Relaxed structures: Ca3Ga5

In Ca3Ga5, one Ga atom in 20 (site 1 of 3) was replaced by Si, Zn or Ge. All runs used one cell of 32 atoms, in which the atoms and the lattice relaxed.

Si substituting for Ga (site 1 of 3) in Ca3Ga5 (P21/m), 1 in 20, relaxed in r2SCAN:
32
Lattice="2.2286 5.3271 0 -6.6786 5.3241 0 -4.4536 -0.0015 14.8535" pbc="T T T"
Ga -0.005 1.239 0.517
Ga -2.219 6.562 0.511
Ga -2.228 2.217 1.499
Ga -4.45 7.548 1.493
Ca -4.46 4.35 1.659
Ca 0.009 4.36 1.664
Ga -2.222 3.589 3.713
Ca -6.687 6.694 3.713
Ca -2.215 6.722 3.713
Si -4.454 8.821 3.713
Ca -4.46 4.35 5.768
Ca 0.009 4.36 5.763
Ga -2.228 2.217 5.928
Ga -4.45 7.548 5.934
Ga -6.683 6.563 6.91
Ga -2.219 6.562 6.916
Ga -6.674 4.098 7.899
Ga -2.23 4.096 7.902
Ga -4.453 3.112 8.897
Ga -6.677 8.443 8.888
Ca -8.905 6.286 9.041
Ca -4.452 6.283 9.054
Ga -4.453 1.758 11.144
Ca -6.68 3.945 11.141
Ca -2.226 3.946 11.139
Ga -6.678 7.084 11.136
Ca -8.905 6.282 13.227
Ca -4.451 6.288 13.24
Ga -4.452 3.118 13.392
Ga -6.678 8.438 13.383
Ga -6.684 4.095 14.379
Ga -8.899 9.423 14.382

Si substituting for Ga (site 1 of 3) in Ca3Ga5 (P21/m), 1 in 20, relaxed in PBEsol:
32
Lattice="2.2131 5.2909 0 -6.6329 5.2883 0 -4.423 -0.0013 14.7028" pbc="T T T"
Ga -0.005 1.224 0.521
Ga -2.204 6.511 0.516
Ga -2.212 2.201 1.482
Ga -4.419 7.494 1.477
Ca -4.433 4.328 1.645
Ca 0.012 4.338 1.651
Ga -2.206 3.581 3.676
Ca -6.636 6.644 3.676
Ca -2.205 6.679 3.676
Si -4.425 8.78 3.676
Ca -4.433 4.328 5.706
Ca 0.012 4.338 5.701
Ga -2.212 2.201 5.869
Ga -4.419 7.494 5.875
Ga -6.638 6.512 6.83
Ga -2.204 6.511 6.835
Ga -6.629 4.076 7.83
Ga -2.215 4.075 7.83
Ga -4.422 3.092 8.804
Ga -6.632 8.388 8.796
Ca -8.844 6.236 8.95
Ca -4.422 6.234 8.96
Ga -4.423 1.731 11.032
Ca -6.634 3.917 11.028
Ca -2.211 3.918 11.027
Ga -6.632 7.021 11.022
Ca -8.845 6.233 13.094
Ca -4.421 6.238 13.104
Ga -6.632 8.382 13.25
Ga -4.422 3.099 13.258
Ga -6.638 4.074 14.224
Ga -8.839 9.366 14.224

Zn substituting for Ga (site 1 of 3) in Ca3Ga5 (P21/m), 1 in 20, relaxed in r2SCAN:
32
Lattice="2.2041 5.3657 0 -6.6077 5.3638 0 -4.4059 -0.0009 14.9896" pbc="T T T"
Ga 0.005 1.25 0.488
Ga -2.209 6.611 0.495
Ga -2.202 2.226 1.482
Ga -4.407 7.589 1.503
Ca -4.415 4.423 1.634
Ca 0.011 4.419 1.627
Ga -2.203 3.595 3.747
Ca -2.211 6.745 3.747
Ca -6.597 6.761 3.747
Zn -4.405 8.959 3.747
Ca -4.415 4.423 5.861
Ca 0.011 4.419 5.868
Ga -2.202 2.226 6.013
Ga -4.407 7.589 5.992
Ga -6.602 6.614 7.006
Ga -2.209 6.611 7
Ga -6.608 4.115 8.01
Ga -2.2 4.117 8.001
Ga -4.405 3.135 8.993
Ga -6.605 8.498 8.998
Ca -8.812 6.317 9.142
Ca -4.403 6.318 9.14
Ga -4.405 1.761 11.241
Ca -6.608 3.971 11.244
Ca -2.202 3.972 11.24
Ga -6.606 7.125 11.244
Ca -8.809 6.318 13.344
Ca -4.406 6.318 13.342
Ga -4.404 3.133 13.486
Ga -6.606 8.499 13.492
Ga -6.606 4.116 14.484
Ga -8.81 9.48 14.474

Zn substituting for Ga (site 1 of 3) in Ca3Ga5 (P21/m), 1 in 20, relaxed in PBEsol:
32
Lattice="2.1921 5.3274 0 -6.5711 5.3252 0 -4.3816 -0.0011 14.8316" pbc="T T T"
Ga 0.006 1.234 0.492
Ga -2.197 6.557 0.5
Ga -2.19 2.212 1.467
Ga -4.382 7.54 1.488
Ca -4.39 4.398 1.622
Ca 0.01 4.393 1.615
Ga -2.19 3.587 3.708
Ca -6.563 6.712 3.708
Ca -2.195 6.702 3.708
Zn -4.381 8.905 3.708
Ca -4.39 4.398 5.794
Ca 0.01 4.393 5.801
Ga -2.19 2.212 5.949
Ga -4.382 7.54 5.928
Ga -6.565 6.56 6.924
Ga -2.197 6.557 6.916
Ga -6.571 4.093 7.931
Ga -2.188 4.095 7.924
Ga -4.38 3.111 8.895
Ga -6.568 8.436 8.9
Ca -8.763 6.265 9.046
Ca -4.379 6.266 9.046
Ga -4.381 1.732 11.122
Ca -6.572 3.94 11.126
Ca -2.19 3.941 11.121
Ga -6.57 7.058 11.125
Ca -8.76 6.265 13.201
Ca -4.382 6.266 13.201
Ga -4.379 3.109 13.347
Ga -6.57 8.437 13.352
Ga -6.57 4.094 14.323
Ga -8.761 9.419 14.316

Ge substituting for Ga (site 1 of 3) in Ca3Ga5 (P21/m), 1 in 20, relaxed in r2SCAN:
32
Lattice="2.2287 5.3308 0 -6.6784 5.3276 0 -4.4535 -0.0016 14.8826" pbc="T T T"
Ga -0.009 1.236 0.512
Ga -2.215 6.562 0.506
Ga -2.227 2.219 1.5
Ga -4.45 7.547 1.456
Ca -4.455 4.354 1.649
Ca 0.004 4.366 1.657
Ga -2.224 3.593 3.721
Ca -6.679 6.718 3.721
Ca -2.222 6.731 3.721
Ge -4.452 8.871 3.721
Ca -4.455 4.354 5.793
Ca 0.004 4.366 5.785
Ga -2.227 2.219 5.942
Ga -4.45 7.547 5.985
Ga -6.687 6.563 6.929
Ga -2.215 6.562 6.936
Ga -6.675 4.102 7.925
Ga -2.229 4.094 7.922
Ga -4.453 3.111 8.918
Ga -6.676 8.446 8.911
Ca -8.904 6.288 9.064
Ca -4.452 6.282 9.08
Ga -4.453 1.755 11.166
Ca -6.68 3.943 11.163
Ca -2.226 3.945 11.161
Ga -6.677 7.085 11.158
Ca -8.905 6.28 13.244
Ca -4.45 6.289 13.26
Ga -4.451 3.117 13.413
Ga -6.678 8.441 13.406
Ga -6.682 4.093 14.402
Ga -8.9 9.431 14.399

Ge substituting for Ga (site 1 of 3) in Ca3Ga5 (P21/m), 1 in 20, relaxed in PBEsol:
32
Lattice="2.2134 5.2953 0 -6.6335 5.2924 0 -4.4234 -0.0014 14.7325" pbc="T T T"
Ga -0.008 1.221 0.517
Ga -2.2 6.511 0.511
Ga -4.419 7.495 1.441
Ga -2.212 2.203 1.483
Ca -4.427 4.334 1.633
Ca 0.006 4.345 1.641
Ga -2.209 3.584 3.683
Ca -6.632 6.67 3.683
Ca -2.211 6.687 3.683
Ge -4.423 8.83 3.683
Ca -4.427 4.334 5.733
Ca 0.006 4.345 5.725
Ga -2.212 2.203 5.883
Ga -4.419 7.495 5.925
Ga -6.642 6.514 6.849
Ga -2.2 6.511 6.856
Ga -6.631 4.081 7.857
Ga -2.214 4.073 7.852
Ga -4.423 3.092 8.826
Ga -6.632 8.391 8.819
Ca -8.844 6.239 8.974
Ca -4.422 6.234 8.987
Ca -2.211 3.918 11.048
Ga -6.633 7.023 11.046
Ga -4.423 1.729 11.053
Ca -6.634 3.917 11.05
Ca -8.846 6.232 13.112
Ca -4.42 6.24 13.125
Ga -4.422 3.098 13.28
Ga -6.633 8.385 13.273
Ga -6.637 4.072 14.247
Ga -8.841 9.375 14.242
